Computed properties of CsTl2NbTe4 (I-42m)

The starting structure is a calculated one from the Alexandria database (agm004873103).

The DFT code relaxed the cell in HSE06, with the DFT code's soft PAW datasets, plane waves to 420 eV, Gaussian smearing of 0.02 eV. That geometry also served for r2SCAN+SOC. A copy was also relaxed with r2SCAN and the machine-learned potential SevenNet-l3i5.

Computing times, on virtual CPUs of a shared AMD EPYC server
Method | k-points | One run
HSE06 | 4×4×4 | 2.3 min on 4 CPUs
r2SCAN | 4×4×4 | 62 s on 1 CPU
r2SCAN+SOC | 4×4×4 | 70 s on 2 CPUs
SevenNet-l3i5 | n/a | under 1 s on 1 CPU
One run is the wall time to compute the 8-atom cell from scratch, at fixed geometry with those k-points, plus any analysis of its bands, orbitals and charges, which differs between methods.

Property | Method and value
Band gap (eV) | HSE06 gives 2.29, r2SCAN gives 1.80, r2SCAN+SOC gives 1.84
Formation energy (eV/atom) | HSE06 gives −0.597, r2SCAN gives −0.637, SevenNet-l3i5 gives −0.519
Volume per atom (Å³) | HSE06 gives 41.36, r2SCAN gives 40.75, SevenNet-l3i5 gives 43.06
Harmonic-mean hole mass (m_e) | r2SCAN gives 0.54
Highest TO phonon at Γ (cm⁻¹) | SevenNet-l3i5 gives 257

At 0 K, PBEsol in a DFT program finds no imaginary vibration at the zone centre, though SevenNet-l3i5 finds almost no stiffness against one strain.

data_CsTl2NbTe4
_symmetry_space_group_name_H-M 'I-42m'
_symmetry_Int_Tables_number 121
_cell_length_a 8.403
_cell_length_b 8.403
_cell_length_c 9.373
_cell_angle_alpha 90
_cell_angle_beta 90
_cell_angle_gamma 90
loop_
_atom_site_label
_atom_site_fract_x
_atom_site_fract_y
_atom_site_fract_z
Nb1 0 0 0.5
Te1 0.1835 0.1835 0.348
Cs1 0 0 0
Tl1 0 0.5 0

Nb has 4 Te at 2.61 Å.